Relaxed structures: InTaCl8

In InTaCl8, every In atom was replaced by Al, Sc or Ga. Each began in the structure of InTaCl8, and the atoms and the lattice relaxed within its symmetry.

ScTaCl8 (P2), relaxed in PBE+D3(BJ) (GPAW):
{"group": "P2", "cell": {"a": 6.114, "b": 7.251, "c": 6.212, "beta": 107.53}, "sites": [["Cl", "2e", 0.2269, 0.8703, 0.7666], ["Cl", "2e", 0.2516, 0.3819, 0.7271], ["Cl", "2e", 0.2697, 0.6001, 0.2716], ["Cl", "2e", 0.2781, 0.1376, 0.2583], ["Sc", "1b", 0, 0.6761, 0.5], ["Ta", "1d", 0.5, 0.3443, 0.5]]}

GaTaCl8 (P2), held on the lattice of InTaCl8, relaxed in PBE+D3(BJ) (GPAW) (doubtful):
{"group": "P2", "cell": {"a": 5.9, "b": 7.786, "c": 6.071, "beta": 98.82}, "sites": [["Cl", "2e", 0.218, 0.8605, 0.7681], ["Cl", "2e", 0.2507, 0.5829, 0.3044], ["Cl", "2e", 0.2615, 0.1441, 0.2996], ["Cl", "2e", 0.2828, 0.3814, 0.7798], ["Ga", "1b", 0, 0.7284, 0.5], ["Ta", "1d", 0.5, 0.3337, 0.5]]}
